Computed properties of Na2ZnHfSeS3 (Cm)

This crystal was built from Ag2ZnSnS4 (I-42m) by replacing Ag by Na, then replacing 25% of the S by Se in an ordered pattern, then replacing Sn by Hf.

How was it computed?
Our DFT code relaxed the cell in r2SCAN, with our DFT code's soft PAW datasets, plane waves to 500 eV, Gaussian smearing of 0.02 eV. That geometry also served for the hybrid HSE06 (our DFT code). A copy was also relaxed with PBEsol (our DFT code).

Computing times, on virtual CPUs of a shared AMD EPYC server
Method | k-points | One run
r2SCAN (our DFT code) | 5×5×4 | 2.4 min on 1 CPU
PBEsol (our DFT code) | 5×5×4 | 81 s on 1 CPU
SCAN (GPAW) | 5×5×4 | not given
MS-B86bl (VASP) | 5×5×4 | not given
B1WC (VASP) | 3×3×2 | not given
HSE06 (our DFT code) | 3×3×2 | 1.7 min on 1 CPU
One run is the wall time to compute the 8-atom cell from scratch, at fixed geometry with those k-points, plus any analysis of its bands, orbitals and charges, which differs between methods.

The formation energy's elemental references include the S8 molecule.

Where are the atoms?
Monoclinic, Cm (No. 8), with a = 7.971 Å, b = 7.883 Å, c = 7.623 Å, β = 120.2°
Se 2a (0.348, 0, 0.215)
S 4b (0.397, 0.252, 0.790), 2a (0.847, 0, 0.202)
Zn 2a (0.988, 0, 0.994)
Na 4b (0.011, 0.239, 0.506)
Hf 2a (0.501, 0, 0.996)

What does the calculation predict?
Property | Method and value
Band gap (eV) | r2SCAN gives 2.10, HSE06 gives 2.73, PBEsol gives 1.63
Formation energy (eV/atom) | r2SCAN gives −1.319, PBEsol gives −1.085
Volume per atom (Å³) | r2SCAN gives 25.87, PBEsol gives 25.49
Mean static permittivity | r2SCAN gives 7.2, PBEsol gives 7.7
Bulk modulus (GPa) | PBEsol gives 31

In r2SCAN the gap is indirect; the valence edge is mainly S p and Se p; the conduction edge is mainly Hf d and Zn s. Local-orbital optB88-vdW in the program SIESTA has no result, as it relaxes the parent to another structure.

What is known of its stability?
At 0 K, r2SCAN finds no imaginary vibration at the zone centre.